Relaxed structures: Ti6IrCo

In Ti6IrCo, every Ti atom was replaced by V, Zr or Hf. Each began in the structure of Ti6IrCo, and the atoms and the lattice relaxed within its symmetry.

Zr6IrCo (I4/mmm), spin-polarized, relaxed in PBEsol (VASP):
{"group": "I4/mmm", "cell": {"a": 4.584, "c": 14.668}, "sites": [["Co", "2a", 0, 0, 0], ["Ir", "2b", 0, 0, 0.5], ["Zr", "4e", 0, 0, 0.2494], ["Zr", "8g", 0, 0.5, 0.1083]]}

Hf6IrCo (I4/mmm), spin-polarized, relaxed in PBEsol (VASP):
{"group": "I4/mmm", "cell": {"a": 4.516, "c": 14.615}, "sites": [["Co", "2a", 0, 0, 0], ["Hf", "4e", 0, 0, 0.2491], ["Hf", "8g", 0, 0.5, 0.1088], ["Ir", "2b", 0, 0, 0.5]]}

Zr6IrCo (I4/mmm), held on the lattice of Ti6IrCo, relaxed in r2SCAN (VASP):
{"group": "I4/mmm", "cell": {"a": 4.289, "c": 13.606}, "sites": [["Co", "2a", 0, 0, 0], ["Ir", "2b", 0, 0, 0.5], ["Zr", "4e", 0, 0, 0.2493], ["Zr", "8g", 0, 0.5, 0.1132]]}

Zr6IrCo (I4/mmm), held on the lattice of Ti6IrCo, relaxed in PBEsol (VASP):
{"group": "I4/mmm", "cell": {"a": 4.25, "c": 13.285}, "sites": [["Co", "2a", 0, 0, 0], ["Ir", "2b", 0, 0, 0.5], ["Zr", "4e", 0, 0, 0.2492], ["Zr", "8g", 0, 0.5, 0.1144]]}
